Sr2La2MgIn3 (R3m)

This crystal was modelled from Ca4MgIn3 (R-3m) by replacing Ca by La, then replacing 50% of the La by Sr in an ordered pattern.

How was it computed?
The geometry is from r2SCAN (our DFT code, 500 eV cutoff) under symmetry constraints. Single-point runs followed with the hybrid HSE06 (our DFT code). Values from PBEsol (our DFT code) and the machine-learned potential PET-MAD-S 1.6 follow a separate relaxation.

Computing times, on virtual CPUs of a shared AMD EPYC server
Method | k-points | One run
r2SCAN (our DFT code) | 8×8×8 | 2.7 min on 1 CPU
r2SCAN (VASP) | 8×8×8 | not given
PBEsol (our DFT code) | 8×8×8 | 1.7 min on 1 CPU
mBEEF (VASP) | 8×8×8 | not given
r2SCAN+SOC (our DFT code) | 8×8×8 | 4.5 min on 2 CPUs
HSE06 (our DFT code) | 7×7×7 | 3.5 min on 12 CPUs
PET-MAD-S 1.6 | n/a | under 1 s on 1 CPU
One run is the wall time to compute the 8-atom cell from scratch, at fixed geometry with those k-points, plus any analysis of its bands, orbitals and charges, which differs between methods.

HSE06 tends to make a metal's bands too wide and its moments too large, so a GGA is often nearer to measurement. The density of states is a broadened average over interpolated bands, and can be 20% or more from the value at the Fermi level itself.

Where are the atoms?
The crystal is trigonal (R3m). Its primitive cell in POSCAR format:
Sr2La2MgIn3
1.0
5.6747 0 0
-2.8374 -4.9145 0
0 3.2763 -9.2863
Mg La Sr In
1 2 2 3
Direct
0.999 0.9981 0.9971
0.8713 0.7425 0.6138
0.3791 0.7583 0.1374
0.1269 0.2537 0.3806
0.6226 0.2452 0.8678
0.501 0.002 0.5029
0.7439 0.4877 0.2316
0.2563 0.5126 0.7689

What does the calculation predict?
Property | r2SCAN | HSE06 | PBEsol | PET-MAD-S 1.6
Formation energy (eV/atom) | −0.469 | n/a | −0.379 | −0.474
Volume per atom (Å³) | 32.37 | n/a | 30.93 | 32.05
Bulk modulus (GPa) | n/a | n/a | n/a | 37
Density of states within 0.4 eV of E_F (states/eV per atom) | 0.66 | 0.57 | 0.77 | n/a

It has no band gap in r2SCAN, and the states at the Fermi level are mainly In p and La d. It has none in HSE06 either.

What is known of its stability?
At 0 K, PET-MAD-S 1.6 finds no imaginary vibration in a supercell of 32 atoms. Its r2SCAN energy of mixing from La4MgIn3 and Sr4MgIn3 in the R-3m structure is +16 meV/atom.